Relaxed structures: V6MoFe

Biaxial strain was applied to V6MoFe in the (001) plane. Positive strain is tensile. The atoms and the rest of the lattice relaxed, so that the only stress is the imposed one.

V6MoFe (P4/mmm), relaxed in PBEsol (VASP):
{"group": "P4/mmm", "cell": {"a": 4.151, "c": 5.914}, "sites": [["Fe", "1c", 0.5, 0.5, 0], ["Mo", "1b", 0, 0, 0.5], ["V", "1a", 0, 0, 0], ["V", "1d", 0.5, 0.5, 0.5], ["V", "4i", 0, 0.5, 0.2426]]}

V6MoFe (P4/mmm), +0.8% biaxial strain in the (001) plane, relaxed in r2SCAN (VASP):
{"group": "P4/mmm", "cell": {"a": 4.213, "c": 5.93}, "sites": [["Fe", "1c", 0.5, 0.5, 0], ["Mo", "1b", 0, 0, 0.5], ["V", "1a", 0, 0, 0], ["V", "1d", 0.5, 0.5, 0.5], ["V", "4i", 0, 0.5, 0.2421]]}

V6MoFe (P4/mmm), +0.8% biaxial strain in the (001) plane, relaxed in PBEsol (VASP):
{"group": "P4/mmm", "cell": {"a": 4.185, "c": 5.875}, "sites": [["Fe", "1c", 0.5, 0.5, 0], ["Mo", "1b", 0, 0, 0.5], ["V", "1a", 0, 0, 0], ["V", "1d", 0.5, 0.5, 0.5], ["V", "4i", 0, 0.5, 0.2431]]}

V6MoFe (P4/mmm), +1.6% biaxial strain in the (001) plane, relaxed in r2SCAN (VASP):
{"group": "P4/mmm", "cell": {"a": 4.247, "c": 5.889}, "sites": [["Fe", "1c", 0.5, 0.5, 0], ["Mo", "1b", 0, 0, 0.5], ["V", "1a", 0, 0, 0], ["V", "1d", 0.5, 0.5, 0.5], ["V", "4i", 0, 0.5, 0.2427]]}

V6MoFe (P4/mmm), +1.6% biaxial strain in the (001) plane, relaxed in PBEsol (VASP):
{"group": "P4/mmm", "cell": {"a": 4.218, "c": 5.837}, "sites": [["Fe", "1c", 0.5, 0.5, 0], ["Mo", "1b", 0, 0, 0.5], ["V", "1a", 0, 0, 0], ["V", "1d", 0.5, 0.5, 0.5], ["V", "4i", 0, 0.5, 0.2436]]}

V6MoFe (P4/mmm), +2.4% biaxial strain in the (001) plane, relaxed in r2SCAN (VASP):
{"group": "P4/mmm", "cell": {"a": 4.28, "c": 5.851}, "sites": [["Fe", "1c", 0.5, 0.5, 0], ["Mo", "1b", 0, 0, 0.5], ["V", "1a", 0, 0, 0], ["V", "1d", 0.5, 0.5, 0.5], ["V", "4i", 0, 0.5, 0.2433]]}

V6MoFe (P4/mmm), +2.4% biaxial strain in the (001) plane, relaxed in PBEsol (VASP):
{"group": "P4/mmm", "cell": {"a": 4.251, "c": 5.802}, "sites": [["Fe", "1c", 0.5, 0.5, 0], ["Mo", "1b", 0, 0, 0.5], ["V", "1a", 0, 0, 0], ["V", "1d", 0.5, 0.5, 0.5], ["V", "4i", 0, 0.5, 0.2441]]}

V6MoFe (P4/mmm), +2.4% biaxial strain in the (001) plane, other dimensions held, relaxed in r2SCAN (VASP):
{"group": "P4/mmm", "cell": {"a": 4.28, "c": 5.971}, "sites": [["Fe", "1c", 0.5, 0.5, 0], ["Mo", "1b", 0, 0, 0.5], ["V", "1a", 0, 0, 0], ["V", "1d", 0.5, 0.5, 0.5], ["V", "4i", 0, 0.5, 0.2426]]}

V6MoFe (P4/mmm), +2.4% biaxial strain in the (001) plane, other dimensions held, relaxed in PBEsol (VASP):
{"group": "P4/mmm", "cell": {"a": 4.251, "c": 5.914}, "sites": [["Fe", "1c", 0.5, 0.5, 0], ["Mo", "1b", 0, 0, 0.5], ["V", "1a", 0, 0, 0], ["V", "1d", 0.5, 0.5, 0.5], ["V", "4i", 0, 0.5, 0.2436]]}
